Relaxed structures from a DFT study of Y on Zr's site in Pb2ZrTiO6 (R3m)

They can include metastable forms and reference structures, such as a clean host or a free molecule. Learned potentials proposed many of the starting structures, and made any amorphous part.

A periodic cell (O36Pb12Ti6YZr5, charge -1), relaxed in r2SCAN:
60
Lattice="5.7339 -6.621 -4.7477 -2.867 8.2762 -4.7477 5.7339 6.621 4.7477" pbc="T T T"
O 4.106 2.32 -7.487
Ti 2.902 1.646 -6.238
O 5.673 -1.622 -5.337
O 2.692 3.292 -5.255
O 1.474 5.805 -5.336
O 7.214 5.881 -5.291
O 4.152 0.773 -5.165
O 4.352 5.782 -5.249
Pb 0.129 3.262 -4.87
Pb 3.02 -1.632 -4.837
Pb 5.832 3.265 -4.794
Zr 5.797 -0.011 -3.882
Zr 2.902 4.978 -3.913
Zr 8.63 4.953 -3.89
O 4.319 -0.987 -2.889
O 5.702 1.748 -2.879
O 6.982 4.142 -2.913
O 1.233 4.214 -2.935
O 7.178 9.025 -2.882
O 1.627 9.129 -2.859
O 7.287 -0.873 -2.842
O 4.266 4.006 -2.819
O 2.712 6.706 -2.838
O 8.411 6.667 -2.797
O 4.252 9.01 -2.775
Pb 5.485 -3.278 -2.496
Pb 8.812 1.617 -2.493
Pb 3.036 1.761 -2.464
Pb 0.157 6.531 -2.492
Pb 5.879 6.655 -2.472
Ti 2.806 -1.666 -1.512
Ti 8.56 -1.668 -1.51
Ti 0.011 3.321 -1.536
Ti 5.795 3.326 -1.503
Ti 2.888 8.268 -1.524
O 1.466 2.589 -0.692
O 3.043 -0.047 -0.612
O 8.704 0.02 -0.551
O 4.399 2.453 -0.583
O 7.193 2.526 -0.552
O 1.346 7.487 -0.585
O 7.027 7.497 -0.576
O 10.088 2.47 -0.52
O 5.666 4.968 -0.536
O 4.186 7.405 -0.481
O 2.739 9.935 -0.53
O 4.359 12.434 -0.454
Pb 5.518 0.034 -0.102
Pb 3.019 5.016 -0.053
Pb 11.262 -0.064 -0.046
Zr 8.519 1.638 0.853
Y 2.739 1.652 0.853
Zr 5.818 6.608 0.88
O 8.732 3.364 1.911
O 3.082 3.518 1.93
O 7.32 5.729 1.892
O 4.241 5.871 1.912
O 5.678 8.403 1.855
O 4.269 10.674 1.959
Pb 5.489 3.184 2.247

A periodic cell (O36Pb12Ti6YZr5, charge +1), relaxed in r2SCAN:
60
Lattice="5.7339 -6.621 -4.7477 -2.867 8.2762 -4.7477 5.7339 6.621 4.7477" pbc="T T T"
O 4.217 2.319 -7.262
Ti 2.899 1.604 -6.183
O 5.646 -1.588 -5.346
O 1.493 5.751 -5.316
O 7.22 5.966 -5.212
O 2.702 3.266 -5.129
O 4.363 5.811 -5.145
O 4.049 0.755 -5.016
Pb 3.064 -1.702 -4.853
Pb 5.835 3.163 -4.932
Pb 0.168 3.264 -4.855
Zr 5.813 -0.044 -3.91
Zr 8.633 4.936 -3.92
Zr 2.914 4.947 -3.833
O 6.952 4.137 -2.933
O 1.201 4.262 -2.898
O 2.591 6.846 -2.883
O 7.202 9.09 -2.856
O 4.363 -0.977 -2.828
O 7.322 -0.828 -2.812
O 5.625 1.737 -2.835
O 8.411 6.64 -2.744
O 4.192 9.014 -2.7
Pb 3.102 1.628 -2.618
O 4.146 4 -2.554
Pb 0.084 6.41 -2.574
Pb 5.423 -3.451 -2.51
Pb 8.775 1.545 -2.46
Pb 5.944 6.627 -2.499
Ti 5.884 3.38 -1.584
Ti 2.838 -1.678 -1.498
Ti 8.554 -1.739 -1.507
Ti -0.016 3.279 -1.52
Ti 2.974 8.193 -1.46
O 1.229 7.629 -0.663
O 2.581 9.963 -0.679
O 3.098 -0.089 -0.558
O 7.204 2.534 -0.585
O 1.458 2.671 -0.616
O 6.961 7.541 -0.563
O 8.72 0.044 -0.532
O 10.07 2.501 -0.481
O 5.738 4.976 -0.534
Pb 5.626 -0.274 -0.412
O 4.386 2.51 -0.394
O 4.118 7.381 -0.379
O 4.365 12.419 -0.442
Pb 11.143 -0.099 -0.084
Pb 3.047 4.873 -0.051
O 4.856 1.676 0.75
Y 2.616 1.597 0.819
Zr 8.445 1.612 0.882
Zr 5.835 6.597 0.914
O 8.704 3.359 1.92
O 7.351 5.762 1.934
O 5.7 8.389 1.914
O 3.037 3.424 2.039
O 4.298 5.783 1.954
O 4.238 10.664 1.958
Pb 5.633 3.427 2.265

A periodic cell (O36Pb12Ti6YZr5, charge +3), relaxed in r2SCAN:
60
Lattice="5.7339 -6.621 -4.7477 -2.867 8.2762 -4.7477 5.7339 6.621 4.7477" pbc="T T T"
O 3.998 2.439 -7.609
Ti 2.944 1.647 -6.271
O 1.52 5.661 -5.469
O 4.324 0.721 -5.371
O 7.252 5.905 -5.389
O 5.615 -1.696 -5.261
O 4.536 5.487 -5.32
Pb 2.989 -1.547 -4.953
O 3.132 3.146 -5.037
Pb 5.386 3.523 -4.609
Zr 8.583 5.018 -3.991
Zr 5.806 -0.026 -3.948
Zr 2.766 5.113 -3.909
O 5.542 1.868 -3.127
O 6.876 4.131 -3.098
O 2.639 6.891 -3.014
O 4.244 -0.869 -2.858
O 1.213 4.219 -2.946
O 4.044 9.159 -2.913
O 7.186 -1.15 -2.809
O 8.458 6.68 -2.833
Pb 2.948 1.891 -2.667
O 4.187 4.152 -2.701
O 7.068 9.041 -2.745
Pb 5.594 -3.162 -2.632
Pb 8.737 1.918 -2.645
Pb -0.001 6.634 -2.534
Pb 5.938 6.764 -2.51
O 1.253 9.047 -2.427
O 0.716 10.261 -1.836
Ti 2.887 -1.582 -1.542
Ti 8.649 -1.495 -1.481
Ti -0.042 3.33 -1.538
Ti 5.76 3.383 -1.462
Ti 2.973 8.295 -1.487
O 7.217 2.48 -0.72
O 1.406 2.55 -0.698
O 4.301 7.275 -0.629
O 8.545 -0.034 -0.484
O 4.478 2.388 -0.512
O 10.081 2.389 -0.511
O 5.83 4.926 -0.491
O 1.582 7.22 -0.498
O 7.193 7.414 -0.482
O 4.417 12.29 -0.516
O 3.053 -0.168 -0.378
O 3.023 9.775 -0.392
Pb 2.949 5.215 -0.274
Pb 5.713 0.177 -0.228
Pb 5.689 10.048 -0.177
Pb 11.345 0.117 -0.044
Y 2.762 1.674 0.745
Zr 8.552 1.724 0.848
Zr 5.789 6.666 0.872
O 8.563 3.453 1.823
O 4.153 5.58 1.793
O 5.568 8.411 1.827
O 4.144 10.691 2.026
O 7.158 5.76 2.077
Pb 5.883 3.544 2.204

A periodic cell (O36Pb12Ti6YZr5, charge +2, atomic moments summing to 0.9 μB), relaxed in r2SCAN:
60
Lattice="5.7339 -6.621 -4.7477 -2.867 8.2762 -4.7477 5.7339 6.621 4.7477" pbc="T T T"
O 4.197 2.36 -7.267
Pb 2.573 4.74 -7.267
Ti 2.901 1.586 -6.195
O 5.624 -1.591 -5.331
O 1.501 5.761 -5.319
O 7.232 5.971 -5.214
O 2.678 3.268 -5.137
O 4.34 5.841 -5.132
O 4.059 0.796 -4.996
Pb 5.832 3.164 -4.961
Pb 3.069 -1.766 -4.879
Pb 0.156 3.248 -4.859
Zr 5.824 -0.053 -3.914
Zr 8.647 4.952 -3.899
Zr 2.909 4.911 -3.821
O 6.957 4.159 -2.959
O 1.191 4.257 -2.881
O 2.587 6.829 -2.87
O 7.191 9.092 -2.866
O 4.346 -0.888 -2.78
O 7.328 -0.853 -2.815
O 5.641 1.74 -2.824
Pb 3.136 1.538 -2.711
O 8.439 6.645 -2.733
O 4.192 9.001 -2.695
O 4.166 3.995 -2.569
Pb 0.106 6.413 -2.57
Pb 5.937 6.638 -2.509
Pb 8.777 1.616 -2.449
Ti 5.903 3.391 -1.631
Ti 2.861 -1.673 -1.508
Ti 8.532 -1.735 -1.508
Ti 0.015 3.266 -1.511
Ti 2.977 8.184 -1.458
O 1.229 7.62 -0.665
O 2.568 9.971 -0.698
O 7.26 2.569 -0.633
O 1.447 2.671 -0.557
O 6.968 7.535 -0.563
O 3.101 -0.122 -0.488
O 8.724 0.042 -0.544
O 10.077 2.488 -0.487
O 5.729 4.957 -0.536
O 4.339 12.374 -0.509
Pb 5.628 -0.369 -0.426
O 4.424 2.521 -0.383
O 4.114 7.362 -0.369
Pb 11.138 -0.042 -0.101
Pb 3.064 4.901 -0.057
O 4.98 1.814 0.724
Y 2.644 1.593 0.828
Zr 8.417 1.613 0.874
Zr 5.847 6.591 0.905
O 8.719 3.373 1.889
O 4.338 5.688 1.941
O 7.345 5.755 1.949
O 5.713 8.369 1.926
O 4.22 10.633 1.966
O 3.05 3.384 2.091
Pb 5.591 3.508 2.384

A periodic cell (O36Pb12Ti6YZr5, charge +3), relaxed in r2SCAN:
60
Lattice="5.7339 -6.621 -4.7477 -2.867 8.2762 -4.7477 5.7339 6.621 4.7477" pbc="T T T"
O 3.894 2.621 -7.551
O 3.198 0.016 -7.513
Ti 2.954 1.609 -6.24
O 4.436 5.553 -5.361
O 5.466 -1.662 -5.319
O 2.542 3.248 -5.281
O 7.283 6.095 -5.323
O 4.37 1.078 -5.166
O 1.545 5.96 -5.219
Pb 5.754 3.314 -4.892
Zr 5.787 -0.036 -3.93
Zr 2.892 4.834 -3.916
Zr 8.553 5.044 -3.915
O 6.457 1.838 -2.958
O 7.084 -1.128 -2.878
O 0.283 1.82 -2.892
O 4.29 3.672 -2.931
O 1.187 4.357 -2.851
O 6.708 4.784 -2.901
O 3.601 6.57 -2.919
O 6.851 8.462 -2.918
O 1.516 8.618 -2.863
O 4.054 9.317 -2.867
O 3.1 -3.268 -2.815
O 4.174 -0.671 -2.811
Pb 0.061 6.586 -2.568
Pb 5.701 -3.277 -2.533
Pb 2.874 1.535 -2.493
Pb 8.597 1.683 -2.262
Pb 5.713 6.657 -2.261
Ti 2.898 -1.664 -1.46
Ti 8.556 -1.701 -1.543
Ti 0.054 3.285 -1.495
Ti 5.684 3.345 -1.515
Ti 2.838 8.356 -1.513
O 8.267 0.105 -0.671
O 4.511 7.656 -0.656
O 2.668 -0.069 -0.556
O 10.142 2.202 -0.563
O 4.537 2.268 -0.627
O 7.352 2.759 -0.63
O 1.615 7.2 -0.592
O 7.222 7.162 -0.6
O 2.586 9.924 -0.552
O 1.463 2.707 -0.541
O 5.438 4.968 -0.528
O 4.42 12.222 -0.468
Pb 2.859 5.023 -0.151
Pb 5.729 9.928 -0.169
Pb 5.735 -0.081 -0.137
Pb 8.623 4.971 -0.107
Zr 8.53 1.637 0.898
Y 2.895 1.665 0.908
Zr 5.758 6.693 0.91
O 3.897 6.431 1.834
O 3.278 3.645 1.862
O 7.09 5.579 1.943
O 3.864 10.191 1.921
Pb 5.793 3.376 2.244
Pb 5.729 6.63 4.64

A periodic cell (O36Pb12Ti6YZr5, charge +1), relaxed in r2SCAN:
60
Lattice="5.7339 -6.621 -4.7477 -2.867 8.2762 -4.7477 5.7339 6.621 4.7477" pbc="T T T"
O 3.171 0.11 -7.606
O 3.809 2.671 -7.597
Ti 2.919 1.627 -6.255
O 5.561 -1.647 -5.25
O 4.365 1.036 -5.254
O 2.566 3.259 -5.275
O 4.398 5.603 -5.326
O 7.264 6.002 -5.304
O 1.513 5.994 -5.201
Pb 5.744 3.392 -4.828
Zr 5.756 0.033 -3.876
Zr 2.897 4.886 -3.916
Zr 8.637 5.031 -3.881
O 0.207 1.781 -2.864
O 6.079 1.863 -2.912
O 4.238 3.786 -2.893
O 6.778 4.713 -2.889
O 3.589 6.645 -2.885
O 6.814 8.467 -2.869
O 3.13 -3.283 -2.819
O 7.137 -0.974 -2.832
O 4.166 -0.702 -2.817
O 1.277 4.355 -2.819
O 1.519 8.607 -2.83
O 4.053 9.358 -2.828
Pb 5.76 -3.246 -2.543
Pb 2.818 1.645 -2.452
Pb 8.614 1.567 -2.488
Pb 0.029 6.503 -2.494
Pb 5.726 6.616 -2.256
Ti 2.908 -1.665 -1.496
Ti 8.61 -1.691 -1.521
Ti -0.017 3.308 -1.466
Ti 5.689 3.272 -1.513
Ti 2.846 8.338 -1.481
O 2.606 -0.073 -0.597
O 8.359 0.046 -0.6
O 4.466 2.306 -0.576
O 1.504 2.678 -0.594
O 7.257 2.729 -0.559
O 5.439 5.01 -0.604
O 7.252 7.14 -0.612
O 4.51 7.654 -0.599
O 4.374 12.229 -0.569
O 10.172 2.317 -0.464
O 1.619 7.234 -0.531
O 2.63 9.892 -0.454
Pb 5.795 -0.072 -0.09
Pb 2.833 4.929 -0.083
Pb 8.633 4.951 -0.078
Pb 5.725 9.949 -0.097
Zr 8.524 1.639 0.85
Y 2.86 1.585 0.917
Zr 5.741 6.63 0.922
O 3.061 3.506 1.923
O 7.155 5.517 1.853
O 4.133 5.972 1.909
O 4.247 10.598 1.947
Pb 5.776 3.391 2.245
Pb 5.679 6.606 4.64

A periodic cell (O36Pb12Ti6YZr5, charge +1), relaxed in HSE06:
60
Lattice="5.7339 -6.621 -4.7477 -2.867 8.2762 -4.7477 5.7339 6.621 4.7477" pbc="T T T"
O 4.181 2.316 -7.295
Ti 2.924 1.616 -6.179
O 5.65 -1.6 -5.346
O 1.48 5.76 -5.328
O 4.347 5.818 -5.163
O 7.204 5.947 -5.233
O 2.704 3.273 -5.146
O 4.075 0.782 -5.04
Pb 5.866 3.142 -4.886
Pb 3.061 -1.693 -4.804
Pb 0.173 3.264 -4.807
Pb 8.249 8.17 -4.798
Zr 5.824 -0.054 -3.904
Zr 8.642 4.939 -3.915
Zr 2.922 4.939 -3.823
O 6.979 4.121 -2.921
O 1.219 4.262 -2.897
O 2.599 6.84 -2.887
O 7.169 9.083 -2.869
O 4.35 -0.959 -2.845
O 7.316 -0.834 -2.82
O 5.638 1.727 -2.849
O 8.412 6.64 -2.775
O 4.167 9.021 -2.727
Pb 3.137 1.632 -2.619
O 4.184 3.999 -2.611
Pb 5.398 -3.438 -2.471
Pb 0.112 6.389 -2.531
Pb 5.97 6.631 -2.456
Pb 8.779 1.545 -2.426
Ti 5.905 3.395 -1.575
Ti 8.539 -1.761 -1.494
Ti 2.821 -1.667 -1.476
Ti -0.022 3.271 -1.511
Ti 2.991 8.189 -1.454
O 1.258 7.611 -0.655
O 2.59 9.951 -0.68
O 3.072 -0.096 -0.561
O 7.188 2.531 -0.589
O 1.418 2.652 -0.62
O 6.994 7.521 -0.556
O 8.701 0.036 -0.542
O 10.053 2.503 -0.523
O 5.761 4.973 -0.546
O 4.357 12.416 -0.463
Pb 5.621 -0.272 -0.36
O 4.377 2.516 -0.405
O 4.143 7.399 -0.412
Pb 3.042 4.902 0.015
O 4.806 1.71 0.718
Y 2.595 1.608 0.807
Zr 8.437 1.608 0.889
Zr 5.854 6.606 0.919
O 8.696 3.36 1.905
O 4.297 5.789 1.924
O 7.345 5.755 1.934
O 5.71 8.39 1.897
O 4.264 10.673 1.921
O 3.007 3.448 2.021
Pb 5.623 3.413 2.284

A periodic cell (O36Pb12Ti6YZr5, charge -1), relaxed in HSE06:
60
Lattice="5.7339 -6.621 -4.7477 -2.867 8.2762 -4.7477 5.7339 6.621 4.7477" pbc="T T T"
O 4.091 2.319 -7.495
Ti 2.922 1.653 -6.231
O 1.464 5.801 -5.357
O 5.691 -1.631 -5.349
O 2.706 3.29 -5.274
O 4.348 5.786 -5.267
O 7.199 5.871 -5.303
O 4.161 0.781 -5.195
Pb 3.012 -1.629 -4.794
Pb 0.122 3.271 -4.828
Pb 5.817 3.267 -4.746
Pb 8.397 8.207 -4.744
Zr 5.8 -0.01 -3.877
Zr 2.897 4.981 -3.904
Zr 8.628 4.951 -3.879
O 4.312 -0.978 -2.911
O 7.282 -0.874 -2.85
O 5.714 1.744 -2.89
O 6.995 4.126 -2.915
O 1.25 4.199 -2.937
O 2.721 6.705 -2.855
O 7.171 9.025 -2.898
O 1.627 9.118 -2.866
O 4.275 4.017 -2.845
O 8.422 6.666 -2.818
O 4.246 9.013 -2.794
Pb 5.466 -3.27 -2.477
Pb 8.82 1.611 -2.471
Pb 3.044 1.768 -2.453
Pb 0.167 6.527 -2.466
Pb 5.88 6.663 -2.453
Ti 2.794 -1.663 -1.497
Ti 8.557 -1.671 -1.491
Ti 0.01 3.317 -1.522
Ti 5.794 3.326 -1.486
Ti 2.893 8.272 -1.509
O 1.446 2.577 -0.69
O 3.022 -0.056 -0.616
O 8.686 0.018 -0.57
O 4.391 2.463 -0.609
O 7.175 2.52 -0.559
O 1.361 7.479 -0.594
O 7.049 7.486 -0.589
O 10.084 2.473 -0.549
O 5.683 4.961 -0.547
O 4.193 7.424 -0.514
O 2.752 9.931 -0.547
O 4.357 12.433 -0.473
Pb 5.53 0.033 -0.052
Pb 3.019 5.024 -0.007
Zr 8.511 1.638 0.861
Y 2.74 1.653 0.87
Zr 5.823 6.614 0.882
O 5.694 8.4 1.843
O 8.716 3.37 1.894
O 3.069 3.529 1.929
O 7.312 5.734 1.887
O 4.244 5.868 1.885
O 4.285 10.676 1.933
Pb 5.473 3.186 2.274

A periodic cell (O36Pb12Ti6YZr5, net moment 1 μB), relaxed in HSE06:
60
Lattice="5.7339 -6.621 -4.7477 -2.867 8.2762 -4.7477 5.7339 6.621 4.7477" pbc="T T T"
O 4.06 2.386 -7.508
Ti 2.927 1.651 -6.23
O 1.466 5.803 -5.355
O 5.707 -1.637 -5.337
O 2.691 3.297 -5.274
O 4.329 5.799 -5.286
O 7.194 5.896 -5.291
O 4.171 0.795 -5.206
Pb 2.994 -1.595 -4.79
Pb 0.136 3.272 -4.831
Pb 5.824 3.274 -4.736
Pb 8.413 8.187 -4.729
Zr 5.791 -0.02 -3.892
Zr 8.641 4.923 -3.874
Zr 2.91 4.985 -3.891
O 4.3 -0.934 -2.893
O 7.292 -0.84 -2.855
O 5.744 1.752 -2.9
O 4.29 4.014 -2.861
O 1.262 4.206 -2.92
O 6.987 4.182 -2.893
O 2.73 6.718 -2.867
O 7.091 9.03 -2.878
O 1.846 9.214 -2.925
O 8.429 6.686 -2.831
O 4.088 9.111 -2.828
Pb 5.5 -3.337 -2.458
Pb 8.75 1.519 -2.495
Pb 3.042 1.758 -2.466
Pb 0.131 6.387 -2.494
Pb 5.933 6.579 -2.462
Ti 2.805 -1.66 -1.501
Ti 8.562 -1.678 -1.498
Ti 0.006 3.276 -1.508
Ti 5.781 3.323 -1.484
Ti 2.867 8.233 -1.442
O 3.046 -0.066 -0.59
O 8.641 0.034 -0.58
O 4.364 2.489 -0.632
O 7.167 2.528 -0.567
O 1.45 2.567 -0.648
O 1.351 7.499 -0.612
O 7.076 7.459 -0.582
O 10.075 2.472 -0.526
O 5.673 4.965 -0.534
O 4.214 7.462 -0.509
O 2.744 9.926 -0.498
O 4.347 12.435 -0.486
Pb 5.561 -0.092 -0.184
Pb 3.022 4.958 -0.014
Zr 8.541 1.692 0.8
Y 2.786 1.639 0.862
Zr 5.822 6.631 0.881
O 8.701 3.389 1.882
O 3.07 3.533 1.921
O 7.296 5.742 1.906
O 4.244 5.883 1.898
O 5.708 8.42 1.855
O 4.327 10.74 1.961
Pb 5.557 3.306 2.305

A periodic cell (O36Pb12Ti6YZr5, charge +3), relaxed in HSE06:
60
Lattice="5.7339 -6.621 -4.7477 -2.867 8.2762 -4.7477 5.7339 6.621 4.7477" pbc="T T T"
O 4.012 2.363 -7.626
Ti 2.965 1.638 -6.263
O 1.526 5.681 -5.459
O 4.31 0.683 -5.39
O 7.268 5.929 -5.41
O 5.628 -1.699 -5.284
O 4.559 5.493 -5.315
O 3.182 3.144 -5.071
Pb 2.988 -1.552 -4.909
Pb 5.378 3.549 -4.599
Zr 8.57 5.025 -3.986
Zr 5.803 -0.032 -3.945
Zr 2.757 5.115 -3.895
O 5.53 1.869 -3.188
O 6.873 4.133 -3.121
O 2.654 6.88 -3.015
O 4.251 -0.889 -2.876
O 1.243 4.186 -2.944
O 4.049 9.148 -2.929
O 7.182 -1.139 -2.804
O 8.442 6.663 -2.839
O 7.077 9.037 -2.787
O 4.194 4.145 -2.727
Pb 5.598 -3.138 -2.585
Pb 2.953 1.922 -2.635
Pb 8.744 1.935 -2.61
Pb -0.004 6.637 -2.508
Pb 5.95 6.781 -2.483
O 1.233 9.048 -2.401
O 0.647 10.218 -1.834
Ti 2.882 -1.577 -1.537
Ti 8.659 -1.483 -1.476
Ti -0.035 3.323 -1.513
Ti 2.97 8.305 -1.474
Ti 5.748 3.391 -1.441
O 1.376 2.53 -0.676
O 7.192 2.479 -0.723
O 4.295 7.302 -0.616
O 8.532 -0.041 -0.491
O 4.458 2.396 -0.549
O 10.052 2.416 -0.539
O 5.815 4.924 -0.503
O 1.594 7.208 -0.496
O 7.188 7.432 -0.488
O 4.405 12.307 -0.533
O 3.033 -0.166 -0.421
O 3.015 9.784 -0.437
Pb 5.759 0.17 -0.193
Pb 2.947 5.255 -0.243
Pb 5.671 10.04 -0.119
Pb 11.342 0.108 -0.023
Y 2.766 1.651 0.744
Zr 8.552 1.731 0.859
Zr 5.797 6.673 0.874
O 8.575 3.442 1.827
O 4.151 5.608 1.797
O 5.579 8.401 1.831
O 7.171 5.737 2.037
O 4.173 10.68 1.966
Pb 5.892 3.56 2.235

A periodic cell (O36Pb12Ti6YZr5, charge +2, net moment 1 μB), relaxed in HSE06:
60
Lattice="5.7339 -6.621 -4.7477 -2.867 8.2762 -4.7477 5.7339 6.621 4.7477" pbc="T T T"
O 4.152 2.359 -7.289
Pb 2.535 4.733 -7.234
Ti 2.915 1.593 -6.184
O 5.628 -1.594 -5.324
O 1.511 5.791 -5.332
O 4.34 5.856 -5.155
O 7.233 5.95 -5.249
O 2.679 3.271 -5.14
O 4.065 0.817 -5.003
Pb 5.901 3.141 -4.92
Pb 3.063 -1.773 -4.827
Pb 0.151 3.243 -4.801
Zr 5.827 -0.054 -3.905
Zr 8.663 4.975 -3.89
Zr 2.926 4.891 -3.804
O 6.999 4.139 -2.954
O 1.217 4.25 -2.881
O 2.604 6.818 -2.878
O 7.159 9.097 -2.873
O 4.322 -0.863 -2.801
O 7.326 -0.856 -2.819
O 5.646 1.741 -2.84
Pb 3.163 1.505 -2.749
O 8.42 6.658 -2.737
O 4.146 9.015 -2.728
O 4.226 4.002 -2.623
Pb 0.143 6.378 -2.545
Pb 5.947 6.664 -2.463
Pb 8.763 1.604 -2.407
Ti 5.929 3.435 -1.641
Ti 8.552 -1.77 -1.507
Ti 2.849 -1.642 -1.474
Ti -0.003 3.263 -1.502
Ti 3.001 8.181 -1.446
O 1.263 7.599 -0.651
O 2.61 9.933 -0.657
O 1.382 2.648 -0.563
O 7.225 2.562 -0.628
O 6.986 7.531 -0.552
O 3.085 -0.114 -0.501
O 8.712 0.036 -0.538
O 10.046 2.498 -0.518
O 5.748 4.951 -0.545
O 4.352 12.39 -0.507
Pb 5.683 -0.443 -0.397
O 4.417 2.494 -0.407
O 4.151 7.365 -0.41
Pb 11.092 -0.047 -0.069
Pb 3.022 4.949 0.032
O 4.887 1.795 0.613
Y 2.571 1.604 0.819
Zr 8.394 1.614 0.879
Zr 5.845 6.605 0.919
O 8.713 3.375 1.882
O 4.313 5.718 1.906
O 5.708 8.383 1.908
O 4.261 10.671 1.935
O 3.018 3.411 2.046
O 7.331 5.755 1.954
Pb 5.689 3.502 2.394

A periodic cell (O36Pb12Ti6YZr5, charge +3), relaxed in HSE06:
60
Lattice="5.7339 -6.621 -4.7477 -2.867 8.2762 -4.7477 5.7339 6.621 4.7477" pbc="T T T"
O 3.196 0.011 -7.519
O 3.908 2.598 -7.541
Ti 2.978 1.609 -6.229
O 4.43 5.556 -5.389
O 5.491 -1.674 -5.331
O 2.568 3.239 -5.282
O 7.273 6.088 -5.346
O 4.363 1.063 -5.17
O 1.531 5.932 -5.231
Pb 2.895 -1.659 -4.814
Pb 5.744 3.292 -4.841
Zr 5.803 -0.046 -3.922
Zr 2.905 4.825 -3.899
Zr 8.534 5.054 -3.898
O 6.474 1.816 -2.967
O 7.087 -1.134 -2.897
O 0.287 1.843 -2.908
O 4.299 3.654 -2.94
O 6.695 4.831 -2.9
O 3.637 6.531 -2.939
O 6.813 8.454 -2.943
O 1.518 8.623 -2.866
O 4.041 9.311 -2.9
O 3.069 -3.273 -2.823
O 4.192 -0.682 -2.827
O 1.215 4.355 -2.843
Pb 5.685 -3.255 -2.503
Pb 2.887 1.507 -2.489
Pb 0.077 6.575 -2.544
Pb 8.587 1.676 -2.261
Pb 5.717 6.669 -2.266
Ti 8.548 -1.721 -1.542
Ti 0.07 3.267 -1.468
Ti 5.673 3.358 -1.488
Ti 2.827 8.381 -1.513
Ti 2.893 -1.67 -1.434
O 8.267 0.107 -0.701
O 4.524 7.668 -0.696
O 2.71 -0.082 -0.561
O 10.136 2.211 -0.576
O 4.53 2.295 -0.624
O 7.34 2.754 -0.648
O 1.613 7.211 -0.617
O 7.214 7.184 -0.612
O 2.593 9.93 -0.586
O 1.442 2.672 -0.534
O 5.443 4.964 -0.522
O 4.404 12.247 -0.473
Pb 5.736 -0.08 -0.104
Pb 2.87 5.051 -0.113
Pb 5.763 9.942 -0.135
Zr 8.516 1.636 0.887
Y 2.896 1.661 0.919
Zr 5.758 6.718 0.908
O 3.9 6.483 1.801
O 3.264 3.645 1.861
O 7.089 5.616 1.943
O 3.786 10.168 1.904
Pb 5.809 3.394 2.261
Pb 5.717 6.623 4.684

A periodic cell (O36Pb12Ti6YZr5, charge +1), relaxed in HSE06:
60
Lattice="5.7339 -6.621 -4.7477 -2.867 8.2762 -4.7477 5.7339 6.621 4.7477" pbc="T T T"
O 3.168 0.119 -7.626
O 3.814 2.654 -7.593
Ti 2.94 1.624 -6.239
O 4.388 5.613 -5.357
O 5.592 -1.653 -5.261
O 4.352 1.011 -5.262
O 2.596 3.256 -5.286
O 7.258 5.984 -5.338
O 1.501 5.971 -5.217
Pb 5.751 3.381 -4.785
Pb 2.932 8.203 -4.79
Zr 5.755 0.03 -3.868
Zr 2.909 4.878 -3.915
Zr 8.641 5.041 -3.868
O 7.148 -0.952 -2.855
O 0.181 1.785 -2.876
O 6.057 1.857 -2.914
O 4.247 3.776 -2.918
O 6.775 4.751 -2.909
O 3.633 6.615 -2.915
O 6.776 8.44 -2.901
O 4.045 9.348 -2.859
O 3.091 -3.287 -2.832
O 4.179 -0.731 -2.835
O 1.297 4.343 -2.832
O 1.536 8.622 -2.828
Pb 5.76 -3.246 -2.513
Pb 8.606 1.543 -2.464
Pb 0.04 6.472 -2.462
Pb 2.806 1.655 -2.43
Pb 5.728 6.617 -2.229
Ti 2.914 -1.657 -1.475
Ti 8.613 -1.708 -1.521
Ti 5.677 3.266 -1.493
Ti 2.835 8.363 -1.462
Ti -0.024 3.297 -1.444
O 2.657 -0.076 -0.6
O 8.379 0.04 -0.627
O 4.444 2.343 -0.579
O 1.474 2.639 -0.602
O 7.231 2.699 -0.577
O 5.457 5.008 -0.62
O 7.249 7.163 -0.623
O 4.502 7.65 -0.617
O 4.361 12.269 -0.575
O 10.156 2.34 -0.477
O 1.608 7.263 -0.545
O 2.659 9.897 -0.462
Pb 5.725 9.958 -0.05
Pb 2.841 4.947 -0.045
Pb 8.625 4.939 -0.028
Y 2.86 1.584 0.927
Zr 8.512 1.634 0.856
Zr 5.74 6.642 0.906
O 7.157 5.55 1.85
O 3.022 3.512 1.907
O 4.143 5.954 1.878
O 4.266 10.633 1.936
Pb 5.799 3.419 2.272
Pb 5.675 6.606 4.682

A periodic cell (O36Pb12Ti6YZr5, charge +1), relaxed in DD-RSH-CAM:
60
Lattice="5.7339 -6.621 -4.7477 -2.867 8.2762 -4.7477 5.7339 6.621 4.7477" pbc="T T T"
O 4.141 2.332 -7.322
Pb 2.518 4.828 -7.196
Ti 2.93 1.62 -6.172
O 5.653 -1.602 -5.35
O 1.473 5.774 -5.334
O 2.695 3.278 -5.158
O 4.336 5.826 -5.176
O 7.197 5.937 -5.243
O 4.095 0.797 -5.059
Pb 5.9 3.12 -4.86
Pb 3.064 -1.698 -4.779
Pb 0.174 3.265 -4.784
Pb 8.238 8.168 -4.776
Zr 5.823 -0.058 -3.896
Zr 8.646 4.945 -3.907
Zr 2.935 4.936 -3.825
O 4.336 -0.945 -2.858
O 5.647 1.73 -2.857
O 6.995 4.103 -2.917
O 1.232 4.26 -2.904
O 2.608 6.837 -2.884
O 7.147 9.074 -2.875
O 7.316 -0.839 -2.819
O 8.4 6.65 -2.782
O 4.137 9.033 -2.74
Pb 3.162 1.625 -2.598
O 4.213 3.992 -2.646
Pb 0.137 6.378 -2.509
Pb 8.778 1.543 -2.403
Pb 5.977 6.618 -2.425
Ti 5.907 3.398 -1.568
Ti 8.534 -1.753 -1.483
Ti 2.81 -1.665 -1.473
Ti -0.023 3.272 -1.515
Ti 3.003 8.184 -1.447
O 2.603 9.939 -0.673
O 3.066 -0.095 -0.568
O 7.181 2.519 -0.592
O 10.041 2.5 -0.552
O 1.401 2.643 -0.635
O 5.769 4.968 -0.552
O 7.017 7.505 -0.556
O 1.287 7.59 -0.646
O 8.704 0.039 -0.538
O 4.345 12.418 -0.477
O 4.371 2.519 -0.427
O 4.176 7.399 -0.435
Pb 5.604 -0.275 -0.334
Pb 3.046 4.91 0.056
O 4.779 1.721 0.691
Y 2.569 1.625 0.805
Zr 8.417 1.613 0.903
Zr 5.855 6.612 0.925
O 8.702 3.366 1.9
O 7.34 5.747 1.932
O 4.296 5.789 1.906
O 5.716 8.4 1.882
O 4.29 10.694 1.906
O 2.999 3.469 2.015
Pb 5.602 3.399 2.3
